Relaxed structures: Nb6WIr

The amount of Sn in Nb6WIr was varied, by putting it in place of one Nb atom (site 2 of 4) in cells of 32, 16 and 8 atoms. In each cell the atoms and the lattice relaxed.

Nb6WIr (Amm2), relaxed in PBEsol:
{"group": "Amm2", "cell": {"a": 4.536, "b": 6.438, "c": 9.136}, "sites": [["Ir", "2b", 0.5, 0, 0.2505], ["Nb", "2a", 0, 0, 0.0006], ["Nb", "2b", 0.5, 0, 0.7496], ["Nb", "4d", 0, 0.2495, 0.75], ["Nb", "4e", 0.5, 0.2479, 0.5003], ["W", "2a", 0, 0, 0.5007]]}

Nb6WIr (Amm2), relaxed in r2SCAN+SOC:
{"group": "Amm2", "cell": {"a": 4.573, "b": 6.489, "c": 9.201}, "sites": [["Ir", "2b", 0.5, 0, 0.2506], ["Nb", "2a", 0, 0, 0.0003], ["Nb", "2b", 0.5, 0, 0.7495], ["Nb", "4d", 0, 0.2498, 0.75], ["Nb", "4e", 0.5, 0.2476, 0.5002], ["W", "2a", 0, 0, 0.501]]}

Nb6WIr (Amm2), relaxed in HISS:
{"group": "Amm2", "cell": {"a": 4.551, "b": 6.481, "c": 9.119}, "sites": [["Ir", "2b", 0.5, 0, 0.2508], ["Nb", "2a", 0, 0, 0.9993], ["Nb", "2b", 0.5, 0, 0.75], ["Nb", "4d", 0, 0.25, 0.2499], ["Nb", "4e", 0.5, 0.2474, 0.5003], ["W", "2a", 0, 0, 0.5015]]}

Nb6WIr (Amm2), relaxed in HSE06:
{"group": "Amm2", "cell": {"a": 4.554, "b": 6.466, "c": 9.155}, "sites": [["Ir", "2b", 0.5, 0, 0.2507], ["Nb", "2a", 0, 0, 0.9999], ["Nb", "2b", 0.5, 0, 0.7497], ["Nb", "4d", 0, 0.2494, 0.75], ["Nb", "4e", 0.5, 0.2477, 0.5003], ["W", "2a", 0, 0, 0.5011]]}

Sn substituting for Nb (site 2 of 4) in Nb6WIr (Amm2), 4.17% Sn, relaxed in r2SCAN:
{"group": "Cmm2", "cell": {"a": 9.146, "b": 13.075, "c": 9.194}, "sites": [["Ir", "2a", 0, 0, 0.7497], ["Ir", "2b", 0, 0.5, 0.7491], ["Ir", "4e", 0, 0.2492, 0.2493], ["Nb", "2a", 0, 0, 0.2507], ["Nb", "4c", 0.25, 0.25, 0.4989], ["Nb", "4d", 0.2463, 0.5, 0.0025], ["Nb", "4e", 0, 0.1228, 0.5021], ["Nb", "4e", 0, 0.1247, 0.998], ["Nb", "4e", 0, 0.247, 0.75], ["Nb", "4e", 0, 0.3693, 0.9968], ["Nb", "4e", 0, 0.3738, 0.5016], ["Nb", "8f", 0.2451, 0.1272, 0.2506], ["Nb", "8f", 0.2479, 0.3748, 0.7501], ["Sn", "2b", 0, 0.5, 0.2456], ["W", "4c", 0.25, 0.25, 0.9995], ["W", "4d", 0.2477, 0.5, 0.4985]]}

Sn substituting for Nb (site 2 of 4) in Nb6WIr (Amm2), 4.17% Sn, relaxed in PBEsol:
{"group": "Cmm2", "cell": {"a": 9.069, "b": 12.978, "c": 9.131}, "sites": [["Ir", "2a", 0, 0, 0.7497], ["Ir", "2b", 0, 0.5, 0.749], ["Ir", "4e", 0, 0.2486, 0.2493], ["Nb", "2a", 0, 0, 0.2509], ["Nb", "4c", 0.25, 0.25, 0.4984], ["Nb", "4d", 0.2466, 0.5, 0.0016], ["Nb", "4e", 0, 0.1229, 0.502], ["Nb", "4e", 0, 0.1245, 0.998], ["Nb", "4e", 0, 0.2471, 0.7502], ["Nb", "4e", 0, 0.3692, 0.9965], ["Nb", "4e", 0, 0.3734, 0.5016], ["Nb", "8f", 0.2448, 0.1272, 0.2507], ["Nb", "8f", 0.248, 0.3747, 0.7501], ["Sn", "2b", 0, 0.5, 0.2457], ["W", "4c", 0.25, 0.25, 0], ["W", "4d", 0.2479, 0.5, 0.4993]]}

Sn substituting for Nb (site 2 of 4) in Nb6WIr (Amm2), 4.17% Sn, relaxed in HISS:
{"group": "Cmm2", "cell": {"a": 9.137, "b": 12.998, "c": 9.12}, "sites": [["Ir", "2a", 0, 0, 0.7494], ["Ir", "2b", 0, 0.5, 0.749], ["Ir", "4e", 0, 0.2509, 0.2491], ["Nb", "2a", 0, 0, 0.2502], ["Nb", "4c", 0.25, 0.25, 0.5], ["Nb", "4d", 0.246, 0.5, 0.0036], ["Nb", "4e", 0, 0.1229, 0.5019], ["Nb", "4e", 0, 0.1249, 0.998], ["Nb", "4e", 0, 0.2469, 0.7495], ["Nb", "4e", 0, 0.3703, 0.9972], ["Nb", "4e", 0, 0.3742, 0.5017], ["Nb", "8f", 0.2455, 0.1271, 0.2504], ["Nb", "8f", 0.2479, 0.3749, 0.7503], ["Sn", "2b", 0, 0.5, 0.2464], ["W", "4c", 0.25, 0.25, 0.9986], ["W", "4d", 0.247, 0.5, 0.4975]]}

Sn substituting for Nb (site 2 of 4) in Nb6WIr (Amm2), 4.17% Sn, relaxed in HSE06:
{"group": "Cmm2", "cell": {"a": 9.124, "b": 13.014, "c": 9.15}, "sites": [["Ir", "2a", 0, 0, 0.7495], ["Ir", "2b", 0, 0.5, 0.749], ["Ir", "4e", 0, 0.2501, 0.2491], ["Nb", "2a", 0, 0, 0.2504], ["Nb", "4c", 0.25, 0.25, 0.4993], ["Nb", "4d", 0.2463, 0.5, 0.0031], ["Nb", "4e", 0, 0.1229, 0.5022], ["Nb", "4e", 0, 0.1247, 0.9978], ["Nb", "4e", 0, 0.2469, 0.7498], ["Nb", "4e", 0, 0.3698, 0.9969], ["Nb", "4e", 0, 0.3738, 0.5017], ["Nb", "8f", 0.2449, 0.1271, 0.2506], ["Nb", "8f", 0.2478, 0.3746, 0.7503], ["Sn", "2b", 0, 0.5, 0.246], ["W", "4c", 0.25, 0.25, 0.9991], ["W", "4d", 0.2474, 0.5, 0.4981]]}

Sn substituting for Nb (site 2 of 4) in Nb6WIr (Amm2), 8.33% Sn, relaxed in r2SCAN:
16
Lattice="0 -6.6033 0 4.5661 -3.3016 4.5907 -4.5661 3.3016 4.5907" pbc="T T T"
Ir 2.283 -6.603 2.309
Nb 0.043 -4.983 2.291
Sn -2.283 -3.302 2.341
Nb 0.043 -1.62 2.291
W 0.037 -6.603 4.607
W 4.529 -6.603 4.607
Nb 2.283 -4.93 4.559
Nb -4.518 -3.302 4.569
Nb -0.048 -3.302 4.569
Nb 2.283 -1.673 4.559
Nb -2.283 -1.572 4.636
Nb -2.283 1.572 4.636
Nb -0.043 -4.922 6.881
Ir 2.283 -3.302 6.868
Nb -0.043 -1.682 6.881
Nb -2.283 0 6.885

Sn substituting for Nb (site 2 of 4) in Nb6WIr (Amm2), 8.33% Sn, relaxed in PBEsol:
16
Lattice="0 -6.5657 0 4.5262 -3.2829 4.5522 -4.5262 3.2829 4.5522" pbc="T T T"
Ir 2.263 -6.566 2.288
Nb 0.04 -4.955 2.271
Sn -2.263 -3.283 2.319
Nb 2.263 -3.283 2.276
Nb 0.04 -1.611 2.271
Nb 2.263 -4.898 4.521
Nb -4.481 -3.283 4.537
Nb -0.045 -3.283 4.537
Nb 2.263 -1.668 4.521
W 0.034 -6.566 4.562
W 4.492 -6.566 4.562
Nb -2.263 -1.563 4.597
Nb -2.263 1.563 4.597
Nb -0.04 -4.894 6.823
Ir 2.263 -3.283 6.813
Nb -0.04 -1.672 6.823

Sn substituting for Nb (site 2 of 4) in Nb6WIr (Amm2), 8.33% Sn, relaxed in HISS:
16
Lattice="0 -6.5445 0 4.5579 -3.2723 4.57 -4.5579 3.2723 4.57" pbc="T T T"
Ir 2.279 -6.545 2.305
Nb 0.045 -4.935 2.28
Sn -2.279 -3.272 2.324
Nb 0.045 -1.61 2.28
Nb 2.279 -4.887 4.532
Nb -4.506 -3.272 4.542
Nb -0.052 -3.272 4.542
Nb 2.279 -1.657 4.532
W 0.042 -6.545 4.591
W 4.516 -6.545 4.591
Nb -2.279 -1.566 4.618
Nb -2.279 1.566 4.618
Nb -0.045 -4.882 6.85
Ir 2.279 -3.272 6.851
Nb -0.045 -1.662 6.85
Nb -2.279 0 6.851

Sn substituting for Nb (site 2 of 4) in Nb6WIr (Amm2), 8.33% Sn, relaxed in HSE06:
16
Lattice="0 -6.5563 0 4.5562 -3.2782 4.5805 -4.5562 3.2782 4.5805" pbc="T T T"
Ir 2.278 -6.556 2.308
Nb 0.049 -4.944 2.285
Sn -2.278 -3.278 2.334
Nb 0.049 -1.613 2.285
Nb 2.278 -4.894 4.545
Nb 2.278 -1.663 4.545
W 0.041 -6.556 4.599
W 4.515 -6.556 4.599
Nb -4.505 -3.278 4.555
Nb -0.051 -3.278 4.555
Nb -2.278 -1.564 4.629
Nb -2.278 1.564 4.629
Nb -0.049 -4.891 6.866
Ir 2.278 -3.278 6.859
Nb -0.049 -1.666 6.866
Nb -2.278 0 6.867

Sn substituting for Nb (site 2 of 4) in Nb6WIr (Amm2), 16.7% Sn, relaxed in r2SCAN:
8
Lattice="4.4507 0 0 0 3.5269 4.4548 0 -3.5269 4.4548" pbc="T T T"
Nb 0 -1.635 2.223
Ir 2.225 0 2.235
Nb 0 1.635 2.223
Nb 2.225 -1.727 4.449
Nb 2.225 1.727 4.449
W 0 0 4.515
Sn 2.225 0 6.708
Nb 0 0 8.853

Sn substituting for Nb (site 2 of 4) in Nb6WIr (Amm2), 16.7% Sn, relaxed in PBEsol:
8
Lattice="4.42 0 0 0 3.4992 4.4211 0 -3.4992 4.4211" pbc="T T T"
Nb 0 -1.624 2.205
Ir 2.21 0 2.215
Nb 0 1.624 2.205
Nb 2.21 -1.715 4.419
Nb 2.21 1.715 4.419
W 0 0 4.474
Sn 2.21 0 6.659
Nb 0 0 8.79

Sn substituting for Nb (site 2 of 4) in Nb6WIr (Amm2), 16.7% Sn, relaxed in r2SCAN+SOC:
8
Lattice="4.4494 0 0 0 3.5291 4.4536 0 -3.5291 4.4536" pbc="T T T"
Nb 0 -1.637 2.222
Ir 2.225 0 2.235
Nb 0 1.637 2.222
Nb 2.225 -1.728 4.448
Nb 2.225 1.728 4.448
W 0 0 4.513
Sn 2.225 0 6.707
Nb 0 0 8.851

Sn substituting for Nb (site 2 of 4) in Nb6WIr (Amm2), 16.7% Sn, relaxed in HISS:
8
Lattice="4.4261 0 0 0 3.5095 4.4261 0 -3.5095 4.4261" pbc="T T T"
Nb 0 -1.633 2.208
Ir 2.213 0 2.229
Nb 0 1.633 2.208
Nb 2.213 -1.722 4.419
Nb 2.213 1.722 4.419
W 0 0 4.492
Sn 2.213 0 6.662
Nb 0 0 8.791

Sn substituting for Nb (site 2 of 4) in Nb6WIr (Amm2), 16.7% Sn, relaxed in HSE06:
8
Lattice="4.4352 0 0 0 3.5101 4.4382 0 -3.5101 4.4382" pbc="T T T"
Nb 0 -1.63 2.214
Ir 2.218 0 2.232
Nb 0 1.63 2.214
Nb 2.218 -1.722 4.432
Nb 2.218 1.722 4.432
W 0 0 4.5
Sn 2.218 0 6.682
Nb 0 0 8.819
